Relaxed structures: CoPdNi

The amount of Au in CoPdNi was varied, by putting it in place of one Ni atom (site 3 of 4) in cells of 36 and 12 atoms. In each cell the atoms and the lattice relaxed.

CoPdNi (P3m1), spin-polarized, relaxed in PBEsol:
{"group": "P3m1", "cell": {"a": 2.593, "c": 24.77}, "sites": [["Co", "1a", 0, 0, 0.1292], ["Co", "1a", 0, 0, 0.4552], ["Co", "1a", 0, 0, 0.9552], ["Co", "1c", "2/3", "1/3", 0.2043], ["Ni", "1a", 0, 0, 0.8011], ["Ni", "1c", "2/3", "1/3", 0.3787], ["Ni", "1c", "2/3", "1/3", 0.5313], ["Ni", "1c", "2/3", "1/3", 0.8789], ["Pd", "1a", 0, 0, 0.291], ["Pd", "1a", 0, 0, 0.6181], ["Pd", "1c", "2/3", "1/3", 0.042], ["Pd", "1c", "2/3", "1/3", 0.7148]]}

CoPdNi (P3m1), spin-polarized, relaxed in HSE06:
{"group": "P3m1", "cell": {"a": 2.691, "c": 25.176}, "sites": [["Co", "1a", 0, 0, 0.1283], ["Co", "1a", 0, 0, 0.4566], ["Co", "1a", 0, 0, 0.9557], ["Co", "1c", "2/3", "1/3", 0.2041], ["Ni", "1a", 0, 0, 0.7972], ["Ni", "1c", "2/3", "1/3", 0.3763], ["Ni", "1c", "2/3", "1/3", 0.5359], ["Ni", "1c", "2/3", "1/3", 0.8777], ["Pd", "1a", 0, 0, 0.2894], ["Pd", "1a", 0, 0, 0.6213], ["Pd", "1c", "2/3", "1/3", 0.0412], ["Pd", "1c", "2/3", "1/3", 0.7162]]}

Au substituting for Ni (site 3 of 4) in CoPdNi (P3m1), 8.33% Au, spin-polarized, relaxed in PBEsol:
{"group": "P31m", "cell": {"a": 4.509, "c": 24.947}, "sites": [["Au", "1a", 0, 0, 0.8021], ["Co", "1a", 0, 0, 0.1307], ["Co", "1a", 0, 0, 0.4535], ["Co", "1a", 0, 0, 0.9575], ["Co", "2b", "1/3", "2/3", 0.1307], ["Co", "2b", "1/3", "2/3", 0.4535], ["Co", "2b", "1/3", "2/3", 0.959], ["Co", "3c", 0, 0.6666, 0.2052], ["Ni", "2b", "1/3", "2/3", 0.8009], ["Ni", "3c", 0, 0.6516, 0.8833], ["Ni", "3c", 0, 0.6666, 0.3777], ["Ni", "3c", 0, 0.667, 0.5289], ["Pd", "1a", 0, 0, 0.291], ["Pd", "1a", 0, 0, 0.6149], ["Pd", "2b", "1/3", "2/3", 0.291], ["Pd", "2b", "1/3", "2/3", 0.6147], ["Pd", "3c", 0, 0.6641, 0.7105], ["Pd", "3c", 0, 0.6671, 0.0445]]}

Au substituting for Ni (site 3 of 4) in CoPdNi (P3m1), 25% Au, spin-polarized, relaxed in PBEsol:
12
Lattice="2.6362 0 0 -1.3181 2.283 0 0 0 25.1474" pbc="T T T"
Pd 0 1.522 1.227
Co 1.318 0.761 3.359
Co 0 1.522 5.202
Pd 1.318 0.761 7.322
Ni 0 1.522 9.467
Co 1.318 0.761 11.338
Ni 0 1.522 13.199
Pd 1.318 0.761 15.316
Pd 0 1.522 17.674
Au 1.318 0.761 20.136
Ni 0 1.522 22.395
Co 1.318 0.761 24.249

Au substituting for Ni (site 3 of 4) in CoPdNi (P3m1), 25% Au, spin-polarized, relaxed in HSE06:
12
Lattice="2.7206 0 0 -1.3603 2.3562 0 0 0 25.6937" pbc="T T T"
Pd 0 1.571 1.235
Co 1.36 0.785 3.423
Co 0 1.571 5.316
Pd 1.36 0.785 7.453
Ni 0 1.571 9.629
Co 1.36 0.785 11.626
Ni 0 1.571 13.601
Pd 1.36 0.785 15.723
Pd 0 1.571 18.084
Au 1.36 0.785 20.511
Ni 0 1.571 22.802
Co 1.36 0.785 24.757
